Relaxed structures: B6P

In B6P, a fraction x of the P atoms was replaced by As. Every composition used one cell of 14 atoms with 2 of these sites, and the atoms and the lattice relaxed.

B6P (R-3m), relaxed in r2SCAN+D4 (VASP):
{"group": "R-3m", "cell": {"a": 5.963, "c": 11.793}, "sites": [["B", "18h", 0.022, 0.511, 0.6951], ["B", "18h", 0.1046, 0.2092, 0.8825], ["P", "6c", 0, 0, 0.4053]]}

B12AsP (R3m), relaxed in PBEsol+D3(BJ) (GPAW):
{"group": "R3m", "cell": {"a": 6.018, "c": 11.735}, "sites": [["As", "3a", 0, 0, 0.4043], ["B", "9b", 0.031, 0.5155, 0.6942], ["B", "9b", 0.1037, 0.2074, 0.8812], ["B", "9b", 0.1788, 0.3576, 0.638], ["B", "9b", 0.2064, 0.1032, 0.1182], ["P", "3a", 0, 0, 0.6006]]}

B12AsP (R3m), relaxed in r2SCAN+D4 (VASP):
{"group": "R3m", "cell": {"a": 6.042, "c": 11.832}, "sites": [["As", "3a", 0, 0, 0.4046], ["B", "9b", 0.0308, 0.5154, 0.6943], ["B", "9b", 0.1041, 0.2083, 0.8817], ["B", "9b", 0.1786, 0.3573, 0.6381], ["B", "9b", 0.2072, 0.1036, 0.1178], ["P", "3a", 0, 0, 0.5999]]}

B12AsP (R3m), relaxed in LDA (CP2K):
{"group": "R3m", "cell": {"a": 5.999, "c": 11.729}, "sites": [["As", "3a", 0, 0, 0.404], ["B", "9b", 0.0312, 0.5156, 0.6943], ["B", "9b", 0.1038, 0.2076, 0.8819], ["B", "9b", 0.179, 0.358, 0.6381], ["B", "9b", 0.2067, 0.1033, 0.1176], ["P", "3a", 0, 0, 0.6004]]}

B6As (R-3m), relaxed in PBEsol+D3(BJ) (GPAW):
{"group": "R-3m", "cell": {"a": 6.095, "c": 11.753}, "sites": [["As", "6c", 0, 0, 0.399], ["B", "18h", 0.0329, 0.5164, 0.6946], ["B", "18h", 0.1028, 0.2056, 0.8809]]}

B6As (R-3m), relaxed in r2SCAN+D4 (VASP):
{"group": "R-3m", "cell": {"a": 6.12, "c": 11.859}, "sites": [["As", "6c", 0, 0, 0.3995], ["B", "18h", 0.0326, 0.5163, 0.6946], ["B", "18h", 0.1032, 0.2065, 0.8814]]}
